Relaxed structures: Au10CdSn

Biaxial strain was applied to Au10CdSn in the (001) plane. Positive strain is tensile. Indices refer to the conventional cell of the ordered crystal (C2). The atoms and the rest of the lattice relaxed, so that the only stress is the imposed one.

Au10CdSn (C2), -1.5% biaxial strain in the (001) plane, relaxed in PBEsol (GPAW):
{"group": "C2", "cell": {"a": 9.849, "b": 5.068, "c": 8.825, "beta": 105.79}, "sites": [["Au", "4c", 0.0023, 0.0001, 0.337], ["Au", "4c", 0.0025, 0.5014, 0.8311], ["Au", "4c", 0.2483, 0.3302, 0.7467], ["Au", "4c", 0.249, 0.3324, 0.0857], ["Au", "4c", 0.2493, 0.3348, 0.416], ["Cd", "2b", 0, 0.5016, 0.5], ["Sn", "2a", 0, 0.0005, 0]]}

Au10CdSn (C2), -0.75% biaxial strain in the (001) plane, relaxed in PBEsol (GPAW):
{"group": "C2", "cell": {"a": 9.926, "b": 5.107, "c": 8.709, "beta": 105.66}, "sites": [["Au", "4c", 0.0022, 0.5039, 0.8315], ["Au", "4c", 0.003, 0.002, 0.3365], ["Au", "4c", 0.2477, 0.3276, 0.7469], ["Au", "4c", 0.249, 0.3294, 0.0852], ["Au", "4c", 0.2494, 0.3332, 0.4159], ["Cd", "2b", 0, 0.5039, 0.5], ["Sn", "2a", 0, 0.0038, 0]]}

Au10CdSn (C2), +0.75% biaxial strain in the (001) plane, relaxed in PBEsol (GPAW):
{"group": "C2", "cell": {"a": 10.079, "b": 5.184, "c": 8.585, "beta": 106.82}, "sites": [["Au", "4c", 0.003, 0.5062, 0.8317], ["Au", "4c", 0.0031, 0.0036, 0.3358], ["Au", "4c", 0.2476, 0.3244, 0.7476], ["Au", "4c", 0.2483, 0.3266, 0.0851], ["Au", "4c", 0.249, 0.3324, 0.4161], ["Cd", "2b", 0, 0.5069, 0.5], ["Sn", "2a", 0, 0.0067, 0]]}

Au10CdSn (C2), +1.5% biaxial strain in the (001) plane, relaxed in PBEsol (GPAW):
{"group": "C2", "cell": {"a": 10.154, "b": 5.222, "c": 8.546, "beta": 107.6}, "sites": [["Au", "4c", 0.0031, 0.0046, 0.3355], ["Au", "4c", 0.0033, 0.5073, 0.8318], ["Au", "4c", 0.2475, 0.3227, 0.7482], ["Au", "4c", 0.248, 0.3248, 0.0853], ["Au", "4c", 0.2487, 0.3324, 0.4164], ["Cd", "2b", 0, 0.5087, 0.5], ["Sn", "2a", 0, 0.0078, 0]]}

Au10CdSn (C2), +1.5% biaxial strain in the (001) plane, other dimensions held, relaxed in PBEsol (GPAW):
{"group": "C2", "cell": {"a": 10.154, "b": 5.222, "c": 8.643, "beta": 106.28}, "sites": [["Au", "4c", 0.0034, 0.506, 0.8317], ["Au", "4c", 0.004, 0.003, 0.3363], ["Au", "4c", 0.247, 0.3239, 0.747], ["Au", "4c", 0.2482, 0.3272, 0.0851], ["Au", "4c", 0.2488, 0.3331, 0.4157], ["Cd", "2b", 0, 0.5068, 0.5], ["Sn", "2a", 0, 0.0066, 0]]}
